Crystal record: CaMgTe2 (R-3m)

The starting structure is a calculated one from the Alexandria database (agm003173779).

How was it computed?
The geometry is from r2SCAN (VASP, 520 eV cutoff) under symmetry constraints. Values from the hybrid HSE06 (VASP) follow a separate relaxation.

Computing times, on virtual CPUs of a shared AMD EPYC server
Method | k-points | One run
r2SCAN (VASP) | 8×8×8 | not given
TASK (GPAW) | 8×8×8 | 9.6 min on 2 CPUs
MGGAC (VASP) | 8×8×8 | not given
r2SCAN0 (VASP) | 4×4×4 | not given
HSE06 (VASP) | 4×4×4 | not given
One run is the wall time to compute the 4-atom cell from scratch, at fixed geometry with those k-points, plus any analysis of its bands, orbitals and charges, which differs between methods. Semilocal runs correct the energies, forces and stresses of r2SCAN0 (VASP) and HSE06 (VASP) for a coarse k-mesh, and a single run's time leaves them out.

Spin-orbit coupling is left out of the properties listed below, though the crystal holds Te. For the thermal conductivity, force constants were fitted to randomly displaced supercells, with k-meshes of their own, for the phonons' Boltzmann equation with three-phonon, four-phonon and isotope scattering. The crystal is perfect, ordered and at its 0 K volume, and conduction and scattering by electrons are left out. With r2SCAN or PBEsol, half of about 90 measured crystals came within a fifth and nine in ten within a factor of 2, not counting the softest and most anharmonic, for which no value is given. Heat that tunnels between modes is added, by Wigner's formula. Where no program gave Born charges under r2SCAN, PBEsol's were used, which in eleven tests changed a value by up to 4%. A random alloy can conduct several times less than an ordered one, and tens of times less if its masses differ widely. A learned potential lacks long-range dipole forces, and is typically 10 to 25% from DFT. The HSE06 k-mesh is coarse, which can put its gap about 0.05 eV off.

Where are the atoms?
The crystal is trigonal (R-3m). Its primitive cell in POSCAR format:
CaMgTe2
1.0
-4.3553 0 0
2.1777 -3.7718 0
2.1777 1.2573 7.1439
Mg Ca Te
1 1 2
Direct
0 0.5 0.5
0 0 0
0.4866 0.2433 0.7299
0.5134 0.7567 0.2701

What does the calculation predict?
Property | r2SCAN | HSE06
Band gap (eV) | 2.18 | 2.35
Formation energy (eV/atom) | −1.435 | −1.383
Volume per atom (Å³) | 29.34 | 29.13
Mean lattice thermal conductivity at 300 K (W/(m K)) | 3.19 | n/a

In r2SCAN the gap is indirect; the valence edge is mainly Te p; the conduction edge is mainly Mg s and Ca d. r2SCAN0 typically makes a semiconductor's gap 0.7 eV too wide. The hybrid r2SCAN0 in the program VASP disagrees on the band gap, giving 3.36 eV. The machine-learned potential PET-OMAD-S disagrees on the mean lattice thermal conductivity at 300 K, giving 4.15 W/(m K).

What is known of its stability?
At 0 K, r2SCAN finds no imaginary vibration at the zone centre.